Cubic RbNaO from first principles

RbNaO was built from RbKO (R3m) by replacing K by Na.

Method
VASP relaxed the cell in HSE06, with PBE PAW potentials (O, Na_pv, Rb_sv), a 520 eV cutoff, Gaussian smearing of 0.02 eV, 25% exact exchange screened at 0.2 1/Å, and energies, forces and stresses corrected to twice the k-points along each axis by r2SCAN's change. A copy was also relaxed with r2SCAN (VASP) and the machine-learned potential SevenNet-0.

Computing times, on virtual CPUs of a shared Intel Xeon server
Method | k-points | One run
HSE06 (VASP) | 4×4×4 | 2.6 min on 1 CPU
r2SCAN (VASP) | 8×8×8 | 43 s on 1 CPU
MVS (VASP) | 8×8×8 | 34 s on 1 CPU
DD-PBE0 (VASP) | 4×4×4 | 68 s on 1 CPU
HSE06+BSE (VASP) | 8×8×8 | 8.1 min on 16 CPUs
SevenNet-0 | n/a | under 1 s on 1 CPU
One run is the wall time to compute the 3-atom cell from scratch, at fixed geometry with those k-points, plus any analysis of its bands, orbitals and charges, which differs between methods. One run of DD-PBE0 (VASP) leaves out the run for its permittivity. Semilocal runs correct the energies, forces and stresses of HSE06 (VASP) for a coarse k-mesh, and a single run's time leaves them out. The time of a method with +BSE in its name includes its semilocal bands and screening, but not the run whose gap it borrows.

A machine-learned potential finds that this structure, once disturbed, distorts and gains at least 107 meV per atom. Optical values are for the mean permittivity over polarisations, from direct transitions, broadened by 0.1 eV or more, and lack excitons, local fields and phonons. They have a k-mesh of their own (22×22×22), which can leave them a few per cent off. For HSE06 they come from its own bands, often on a coarser mesh. The onset of absorption is not the band gap. In tests on known crystals, it was typically 23% too low in PBEsol and 8% too low in r2SCAN, but 9% too high with the hybrid HSE06. In tests on transparent crystals, the index at 589 nm was typically 11% too high in PBEsol and 6% too high in r2SCAN, and 3 or 4% off with the hybrid HSE06. The HSE06 k-mesh is coarse, which can put its gap about 0.05 eV off.

Structure
data_RbNaO
_symmetry_space_group_name_H-M 'F-43m'
_symmetry_Int_Tables_number 216
_cell_length_a 6.285
_cell_length_b 6.285
_cell_length_c 6.285
_cell_angle_alpha 90
_cell_angle_beta 90
_cell_angle_gamma 90
loop_
_atom_site_label
_atom_site_fract_x
_atom_site_fract_y
_atom_site_fract_z
O1 0 0 0
Na1 0.25 0.25 0.75
Rb1 0.25 0.25 0.25

Stability
At 0 K, PBEsol in the program VASP finds it unstable against strain.

Properties
Property | HSE06 | r2SCAN | SevenNet-0
Band gap (eV) | 2.62 | 1.80 | n/a
Formation energy (eV/atom) | −0.894 | −1.070 | −0.948
Volume per atom (Å³) | 20.69 | 20.54 | 21.06
Onset of strong absorption (10 per μm), in eV | 3.92 | 3.14 | n/a
Reflectance at 589 nm (%) | 7.5 | 10.9 | n/a
Refractive index at 589 nm | 1.75 | 1.98 | n/a

In HSE06 the gap is indirect; the valence edge is mainly O p; the conduction edge is mainly Na s, Rb s and O s. The hybrid DD-PBE0 in the program VASP disagrees on the band gap, giving 3.57 eV. Excitons were added by the Bethe-Salpeter equation (HSE06+BSE, in VASP), on r2SCAN bands moved rigidly to the gap of HSE06. In tests, such excitons' binding energies lay 10 to 90% above those of published calculations. The ions are held still. In a polar crystal their screening weakens the real binding, at times severalfold if it is well under 1 eV. HSE06's gap is often 1 to 3 eV too narrow in a wide-gap crystal, and about 1 eV in a thin film, which puts the excitons too low by as much, and an index up to 15% too high. In HSE06+BSE, the lowest direct exciton's binding energy is 0.63 eV, the lowest bright exciton's energy is 2.49 eV and the onset of strong absorption is 2.34 eV. The binding energy counts from the smallest direct gap, and that exciton is bright.

Experiment
A sample of this composition has been made, with a cell that fits P4/nmm (Sabrowsky and Schröer, 1982).